LaY2AlO6 (Pmn21)

This crystal was modelled from LaLu2AlO6 (Pmn21; itself made from LaLuO3 by substitution) by replacing Lu by Y.

How was it computed?
VASP relaxed the cell in r2SCAN, with PBE PAW potentials (O, Al, Y_sv, La), a 520 eV cutoff, Gaussian smearing of 0.1 eV. That geometry also served for the hybrid HSE06 (VASP). A copy was also relaxed with PBEsol (VASP).

Computing times, on virtual CPUs of a shared Intel Xeon server
Method | k-points | One run
r2SCAN (VASP) | 4×6×6 | 3.9 min on 16 CPUs
PBEsol (VASP) | 4×6×6 | 3.9 min on 8 CPUs
HSE06 (VASP) | 2×3×3 | 11 min on 16 CPUs
One run is the wall time to compute the 20-atom cell from scratch, at fixed geometry with those k-points, plus any analysis of its bands, orbitals and charges, which differs between methods.

What does the calculation predict?
Band gap (eV): r2SCAN gives 4.31, HSE06 gives 5.23, PBEsol gives 3.66
Formation energy (eV/atom): r2SCAN gives −3.521, PBEsol gives −3.293
Volume per atom (Å³): r2SCAN gives 13.92, PBEsol gives 13.67
Harmonic-mean electron mass (m_e): r2SCAN gives 0.534

In r2SCAN the gap is indirect; the valence edge is mainly O p; the conduction edge is mainly O s, Y d and Y s.

What is known of its stability?
At 0 K, the machine-learned potential MACE-MPA-0 finds it unstable against strain.

Where are the atoms?
The crystal is orthorhombic (Pmn21). Its primitive cell in POSCAR format:
LaY2AlO6
1.0
8.9244 0 0
0 5.5843 0
0 0 5.5856
O Al La Y
12 2 2 4
Direct
0.6455 0.0894 0.6515
0.7029 0.6003 0.8425
0.7971 0.3997 0.3425
0.3545 0.0894 0.6515
0.1455 0.9106 0.1515
0.2971 0.6003 0.8425
0.5 0.1639 0.1719
0.8545 0.9106 0.1515
0.2029 0.3997 0.3425
0 0.8361 0.6719
0.5 0.5884 0.444
0 0.4116 0.944
0 0.7448 0.9809
0.5 0.2552 0.4809
0.5 0.8031 0.9435
0 0.1969 0.4435
0.2565 0.7393 0.4858
0.7565 0.2607 0.9858
0.7435 0.7393 0.4858
0.2435 0.2607 0.9858